Relaxed structures: GeSi13

Biaxial strain was applied to GeSi13 in the (001) plane. Positive strain is tensile. Indices refer to the conventional cell of the ordered crystal (Cm). On the cubic axes of the simpler crystal in which Si and Ge aren't told apart, (001) is of the type {311}. The atoms and the rest of the lattice relaxed, so that the only stress is the imposed one.

GeSi13 (Cm), -1.5% biaxial strain in the (001) plane, relaxed in PBEsol (VASP):
{"group": "Cm", "cell": {"a": 12.586, "b": 3.798, "c": 11.675, "beta": 95.94}, "sites": [["Ge", "2a", 0.4283, 0.5, 0.214], ["Si", "2a", 0.0361, 0.5, 0.8931], ["Si", "2a", 0.0711, 0, 0.786], ["Si", "2a", 0.1105, 0, 0.1783], ["Si", "2a", 0.1429, 0.5, 0.0704], ["Si", "2a", 0.1783, 0.5, 0.4646], ["Si", "2a", 0.2135, 0, 0.3577], ["Si", "2a", 0.2499, 0, 0.7492], ["Si", "2a", 0.2848, 0.5, 0.642], ["Si", "2a", 0.321, 0.5, 0.0329], ["Si", "2a", 0.3565, 0, 0.9265], ["Si", "2a", 0.3928, 0, 0.3251], ["Si", "2a", 0.4646, 0.5, 0.6086], ["Si", "2a", 0.4996, 0, 0.5016]]}

GeSi13 (Cm), -3% biaxial strain in the (001) plane, relaxed in PBEsol (VASP):
{"group": "Cm", "cell": {"a": 12.395, "b": 3.741, "c": 11.801, "beta": 96.11}, "sites": [["Ge", "2a", 0.4277, 0.5, 0.2137], ["Si", "2a", 0.0367, 0.5, 0.8934], ["Si", "2a", 0.0706, 0, 0.7857], ["Si", "2a", 0.111, 0, 0.1787], ["Si", "2a", 0.1423, 0.5, 0.0702], ["Si", "2a", 0.1788, 0.5, 0.4649], ["Si", "2a", 0.213, 0, 0.3573], ["Si", "2a", 0.2505, 0, 0.7494], ["Si", "2a", 0.2844, 0.5, 0.6417], ["Si", "2a", 0.3215, 0.5, 0.0332], ["Si", "2a", 0.356, 0, 0.9262], ["Si", "2a", 0.3933, 0, 0.3254], ["Si", "2a", 0.4651, 0.5, 0.609], ["Si", "2a", 0.4992, 0, 0.5013]]}

GeSi13 (Cm), -4.5% biaxial strain in the (001) plane, relaxed in PBEsol (VASP):
{"group": "Cm", "cell": {"a": 12.203, "b": 3.683, "c": 11.941, "beta": 96.19}, "sites": [["Ge", "2a", 0.427, 0.5, 0.213], ["Si", "2a", 0.0374, 0.5, 0.894], ["Si", "2a", 0.07, 0, 0.7853], ["Si", "2a", 0.1117, 0, 0.1792], ["Si", "2a", 0.1416, 0.5, 0.0698], ["Si", "2a", 0.1796, 0.5, 0.4653], ["Si", "2a", 0.2122, 0, 0.3568], ["Si", "2a", 0.2511, 0, 0.7499], ["Si", "2a", 0.2837, 0.5, 0.6412], ["Si", "2a", 0.3221, 0.5, 0.0337], ["Si", "2a", 0.3553, 0, 0.9256], ["Si", "2a", 0.3939, 0, 0.3259], ["Si", "2a", 0.4659, 0.5, 0.6095], ["Si", "2a", 0.4986, 0, 0.5009]]}

GeSi13 (Cm), -4.5% biaxial strain in the (001) plane, other dimensions held, relaxed in PBEsol (VASP):
{"group": "Cm", "cell": {"a": 12.203, "b": 3.683, "c": 11.551, "beta": 95.5}, "sites": [["Ge", "2a", 0.4275, 0.5, 0.2133], ["Si", "2a", 0.0369, 0.5, 0.8938], ["Si", "2a", 0.0705, 0, 0.7856], ["Si", "2a", 0.1111, 0, 0.1789], ["Si", "2a", 0.1421, 0.5, 0.07], ["Si", "2a", 0.179, 0.5, 0.465], ["Si", "2a", 0.2128, 0, 0.357], ["Si", "2a", 0.2507, 0, 0.7496], ["Si", "2a", 0.2842, 0.5, 0.6414], ["Si", "2a", 0.3217, 0.5, 0.0335], ["Si", "2a", 0.3558, 0, 0.9259], ["Si", "2a", 0.3935, 0, 0.3256], ["Si", "2a", 0.4654, 0.5, 0.6093], ["Si", "2a", 0.499, 0, 0.5011]]}
